Relaxed structures: BaSrTi2O6

In BaSrTi2O6, one Ti atom in 6 (site 1 of 2) was replaced by Fe or Sn. All runs used one cell of 30 atoms, in which the atoms and the lattice relaxed.

Fe substituting for Ti (site 1 of 2) in BaSrTi2O6 (R3m), 1 in 6, spin-polarized, relaxed in PBEsol (VASP):
30
Lattice="2.7699 -4.7975 0 5.5397 0 0 0 0 13.5757" pbc="T T T"
O 1.391 -2.395 0.013
O 4.148 -2.395 0.013
O 2.77 -0.007 0.013
Ti 5.54 -3.198 1.15
O 4.156 -3.997 2.296
O 6.923 -3.997 2.296
Ba 2.77 -1.599 2.289
O 5.54 -1.601 2.296
Ti 0 0 3.427
O 2.77 -3.196 4.577
Sr 5.54 -3.198 4.579
O 1.387 -0.801 4.577
O 4.153 -0.801 4.577
Ti 2.77 -1.599 5.709
O 5.54 -4.79 6.859
O 4.162 -2.403 6.859
O 6.918 -2.403 6.859
Ba 0 0 6.865
Ti 5.54 -3.198 8.001
O 4.123 -4.016 9.129
O 6.956 -4.016 9.129
Sr 2.77 -1.599 9.114
O 5.54 -1.563 9.129
Fe 0 0 10.218
O 2.77 -3.232 11.315
Ba 5.54 -3.198 11.33
O 1.356 -0.783 11.315
O 4.184 -0.783 11.315
Ti 2.77 -1.599 12.434
Sr 0 0 13.555

Sn substituting for Ti (site 1 of 2) in BaSrTi2O6 (R3m), 1 in 6, relaxed in PBEsol (VASP):
30
Lattice="2.8055 -4.8593 0 5.6111 0 0 0 0 13.7659" pbc="T T T"
O 5.611 -4.853 0.087
O 4.214 -2.433 0.087
O 7.008 -2.433 0.087
Sr 0 0 0.096
Ti 5.611 -3.24 1.173
Ba 2.806 -1.62 2.343
O 4.205 -4.051 2.358
O 7.017 -4.051 2.358
O 5.611 -1.616 2.358
Ti 0 0 3.454
O 2.806 -3.236 4.627
Sr 5.611 -3.24 4.599
O 1.406 -0.812 4.627
O 4.205 -0.812 4.627
Ti 2.806 -1.62 5.723
O 1.404 -2.429 6.899
O 4.207 -2.429 6.899
Ba 0 0 6.876
O 2.806 -0.002 6.899
Ti 5.611 -3.24 8.006
Sr 2.806 -1.62 9.088
O 4.244 -4.029 9.174
O 6.978 -4.029 9.174
O 5.611 -1.662 9.174
Sn 0 0 10.363
Ba 5.611 -3.24 11.523
O 2.806 -3.209 11.596
O 1.429 -0.825 11.596
O 4.182 -0.825 11.596
Ti 2.806 -1.62 12.682
